YTaP2Cl2 (R-3m)

This crystal was modelled from GdTaP2Cl2 (R-3m; itself made from CeO2 by substitution) by replacing Gd by Y.

The DFT code relaxed the cell in PBE, with the DFT code's soft PAW datasets, plane waves to 420 eV, Gaussian smearing of 0.1 eV. A copy was also relaxed with the machine-learned potential PET-OMat-S.

Computing times, on virtual CPUs of a shared Intel Xeon (Granite Rapids) server
Method | k-points | One run
PBE | 9×9×9 | 55 s on 1 CPU
r2SCAN | 9×9×9 | 3.6 min on 1 CPU
PET-OMat-S | n/a | under 1 s on 1 CPU
One run is the wall time to compute the 6-atom cell from scratch, at fixed geometry with those k-points, plus any analysis of its bands, orbitals and charges, which differs between methods.

A machine-learned potential finds that this structure, once disturbed, distorts and gains at least 248 meV per atom. The formation energy's elemental references include orthorhombic P.

Formation energy (eV/atom): PBE gives −0.593, PET-OMat-S gives −0.652
Volume per atom (Å³): PBE gives 21.95, PET-OMat-S gives 21.95
Bulk modulus (GPa): PET-OMat-S gives 61

It has no band gap in PBE.

At 0 K, PET-OMat-S finds it unstable, with imaginary vibration at the zone centre (down to 107i cm⁻¹).

The crystal is trigonal (R-3m). Its primitive cell in extended XYZ format, in Å:
6
Lattice="2.3196 4.0176 0 -2.3196 4.0176 0 0 -2.6784 7.0677" pbc="T T T"
P 0 2.678 1.13
P 0 2.678 5.937
Cl 0 0 3.208
Cl 0 5.357 3.86
Y 0 0 0
Ta 0 2.678 3.534

Y has 2 Cl at 3.21 and 6 P at 2.91 Å; Ta has 6 Cl at 2.70 and 2 P at 2.40 Å.